Monoclinic Mg6Cd2Zn4Te9S3 from first principles

Mg6Cd2Zn4Te9S3 was built from Mg3CdZn2S6 (R3m; itself made from ZnS by substitution) by replacing 75% of the S by Te in an ordered pattern.

PBEsol: plane-wave DFT (VASP), gave the structure
HSE06: hybrid DFT (VASP), at the PBEsol geometry
MACE-MPA-0: machine-learned potential, relaxed for itself

Computing times, on virtual CPUs of a shared Intel Xeon server
Method | k-points | One run
PBEsol (VASP) | 5×3×1 | 8.6 min on 1 CPU
r2SCAN (VASP) | 5×3×1 | 6 min on 4 CPUs
TM (VASP) | 5×3×1 | 5.7 min on 4 CPUs
HSE06 (VASP) | 3×2×1 | 3 min on 16 CPUs
MACE-MPA-0 | n/a | under 1 s on 1 CPU
One run is the wall time to compute the 24-atom cell from scratch, at fixed geometry with those k-points, plus any analysis of its bands, orbitals and charges, which differs between methods.

Spin-orbit coupling is left out of the properties listed below, though the crystal holds Te. The formation energy's elemental references include the S8 molecule.

Method | Band gap (eV) | Formation energy (eV/atom) | Volume per atom (Å³) | Harmonic-mean electron mass (m_e)
PBEsol | 0.31 | −0.643 | 28.96 | 0.119
HSE06 | 1.26 | n/a | n/a | n/a
MACE-MPA-0 | n/a | −0.726 | 30.65 | n/a

In PBEsol the gap is direct in this ordered cell; the valence edge is mainly Te p.

Its PBEsol energy of mixing from Mg3CdZn2S6 and Mg3CdZn2Te6 in the R3m structure is +62 meV/atom.

The crystal is monoclinic (Pm). Its primitive cell in POSCAR format:
Mg6Cd2Zn4Te9S3
1.0
-2.1682 -3.7554 0
-6.4747 3.7382 -0.0101
2.1334 -1.2317 -21.4363
Mg Te S Zn Cd
6 9 3 4 2
Direct
0.5 0.0565 0.6652
0 0.5618 0.6781
0.5 0.9116 0.1614
0 0.358 0.1641
0 0.7894 0.3509
0.5 0.2767 0.3363
0.5 0.1011 0.7931
0.5 0.5429 0.127
0.5 0.923 0.2919
0 0.4403 0.2924
0 0.214 0.6198
0.5 0.7029 0.6215
0 0.313 0.9474
0.5 0.8155 0.9489
0.5 0.3199 0.4639
0 0.6011 0.7946
0 0.0358 0.1248
0 0.822 0.4671
0 0.1434 0.4976
0.5 0.6818 0.4985
0 0.3008 0.8254
0.5 0.76 0.8262
0 0 0.0048
0.5 0.4953 0.9995